Crystal record: TiNbGa2 (Pmmm)

This crystal was built from TiTaGa2 (Pmmm; itself made from TiAl by substitution) by replacing Ta by Nb.

Method
Structure relaxed by LDA in the program GPAW. Relaxed separately: the machine-learned potential MACE-MPA-0.

Computing times, on virtual CPUs of a shared server
Method | k-points | One run
LDA (GPAW) | 12×9×6 | 68 s on 2 CPUs
MACE-MPA-0 | n/a | under 1 s on 1 CPU
One run is the wall time to compute the 4-atom cell from scratch, at fixed geometry with those k-points, plus any analysis of its bands, orbitals and charges, which differs between methods.

The density of states is a broadened average over interpolated bands, and can be 20% or more from the value at the Fermi level itself. The Fermi velocity is from interpolated bands, which at times puts it 10 to 20% too low.

Properties
Property | LDA | MACE-MPA-0
Formation energy (eV/atom) | −0.429 | −0.389
Volume per atom (Å³) | 15.15 | 16.08
Bulk modulus (GPa) | n/a | 148
Density of states at E_F (states/eV per atom) | 0.50 | n/a
Mean Fermi velocity (10⁵ m/s) | 4.7 | n/a

It has no band gap in LDA, and the states at the Fermi level are mainly Ti d and Nb d.

Stability
At 0 K, MACE-MPA-0 finds no imaginary vibration in a supercell of 64 atoms.

Structure
The crystal is orthorhombic (Pmmm). Its primitive cell in fractional coordinates:
a, b, c = 2.788, 3.921, 5.544 Å; α, β, γ = 90°, 90°, 90°
Ti 0.5 0.5 0.5
Ga 0 0 0.7445
Ga 0 0 0.2555
Nb 0.5 0.5 0